Relaxed structures: ScTaB2

Biaxial strain was applied to ScTaB2 in the (010) plane. Positive strain is tensile. Indices refer to the conventional cell of the ordered crystal (Pmn21). The atoms and the rest of the lattice relaxed, so that the only stress is the imposed one.

ScTaB2 (Pmn21), -0.75% biaxial strain in the (010) plane, relaxed in PBEsol (VASP):
{"group": "Pmn2_1", "cell": {"a": 3.112, "b": 6.457, "c": 4.668}, "sites": [["B", "2a", 0, 0.2331, 0.9019], ["B", "2a", 0, 0.7098, 0.5985], ["Sc", "2a", 0, 0.0726, 0.3809], ["Ta", "2a", 0, 0.5685, 0.1187]]}

ScTaB2 (Pmn21), +0.75% biaxial strain in the (010) plane, relaxed in PBEsol (VASP):
{"group": "Pmn2_1", "cell": {"a": 3.159, "b": 6.406, "c": 4.738}, "sites": [["B", "2a", 0, 0.233, 0.9028], ["B", "2a", 0, 0.7096, 0.5969], ["Sc", "2a", 0, 0.0733, 0.3795], ["Ta", "2a", 0, 0.5683, 0.1207]]}

ScTaB2 (Pmn21), +1.5% biaxial strain in the (010) plane, relaxed in PBEsol (VASP):
{"group": "Pmn2_1", "cell": {"a": 3.182, "b": 6.381, "c": 4.774}, "sites": [["B", "2a", 0, 0.2329, 0.9033], ["B", "2a", 0, 0.7095, 0.5961], ["Sc", "2a", 0, 0.0737, 0.3788], ["Ta", "2a", 0, 0.5682, 0.1217]]}

ScTaB2 (Pmn21), +1.5% biaxial strain in the (010) plane, other dimensions held, relaxed in PBEsol (VASP):
{"group": "Pmn2_1", "cell": {"a": 3.182, "b": 6.431, "c": 4.774}, "sites": [["B", "2a", 0, 0.2334, 0.9033], ["B", "2a", 0, 0.7093, 0.5962], ["Sc", "2a", 0, 0.0737, 0.379], ["Ta", "2a", 0, 0.5676, 0.1215]]}
